Relaxed structures: AlB2N2As

In AlB2N2As, every As atom was replaced by P or Sb. Each began in the structure of AlB2N2As, and the atoms and the lattice relaxed within its symmetry.

AlB2N2P (Imm2), unstable to distortion according to a learned potential, relaxed in PBEsol (our DFT code):
{"group": "Imm2", "cell": {"a": 2.634, "b": 9.922, "c": 4.115}, "sites": [["Al", "2b", 0, 0.5, 0.8537], ["B", "4d", 0, 0.2032, 0.0348], ["N", "4d", 0, 0.2981, 0.7413], ["P", "2a", 0, 0, 0.8441]]}

AlB2N2P (Imm2), unstable to distortion according to a learned potential, relaxed in HSE06 (our DFT code):
{"group": "Imm2", "cell": {"a": 2.624, "b": 9.942, "c": 4.107}, "sites": [["Al", "2b", 0, 0.5, 0.1491], ["B", "4d", 0, 0.2041, 0.9637], ["N", "4d", 0, 0.2982, 0.2578], ["P", "2a", 0, 0, 0.1579]]}

AlB2N2Sb (Imm2), unstable to distortion according to a learned potential, relaxed in r2SCAN (VASP):
{"group": "Imm2", "cell": {"a": 2.636, "b": 15.99, "c": 4.506}, "sites": [["Al", "2b", 0, 0.5, 0.8703], ["B", "4d", 0, 0.2499, 0.0441], ["N", "4d", 0, 0.2503, 0.7105], ["Sb", "2a", 0, 0, 0.8704]]}

AlB2N2Sb (Imm2), unstable to distortion according to a learned potential, relaxed in HSE06 (our DFT code) (doubtful: it relaxed to a cell whose proportions differ from the given one's by over 8%):
{"group": "Imm2", "cell": {"a": 2.644, "b": 17.805, "c": 4.477}, "sites": [["Al", "2b", 0, 0.5, 0.861], ["B", "4d", 0, 0.25, 0.0489], ["N", "4d", 0, 0.2501, 0.7151], ["Sb", "2a", 0, 0, 0.861]]}

AlB2N2Sb (Imm2), held on the lattice of AlB2N2As, relaxed in PBEsol (our DFT code):
{"group": "Imm2", "cell": {"a": 2.631, "b": 10.336, "c": 4.28}, "sites": [["Al", "2b", 0, 0.5, 0.1823], ["B", "4d", 0, 0.2168, 0.941], ["N", "4d", 0, 0.2906, 0.2516], ["Sb", "2a", 0, 0, 0.1824]]}

AlB2N2Sb (Imm2), held on the lattice of AlB2N2As, relaxed in r2SCAN (VASP):
{"group": "Imm2", "cell": {"a": 2.633, "b": 10.463, "c": 4.272}, "sites": [["Al", "2b", 0, 0.5, 0.8175], ["B", "4d", 0, 0.2172, 0.0588], ["N", "4d", 0, 0.2908, 0.7487], ["Sb", "2a", 0, 0, 0.8176]]}

AlB2N2Sb (Imm2), held on the lattice of AlB2N2As, relaxed in HSE06 (our DFT code):
{"group": "Imm2", "cell": {"a": 2.624, "b": 10.387, "c": 4.265}, "sites": [["Al", "2b", 0, 0.5, 0.8169], ["B", "4d", 0, 0.2177, 0.0596], ["N", "4d", 0, 0.29, 0.7483], ["Sb", "2a", 0, 0, 0.8172]]}
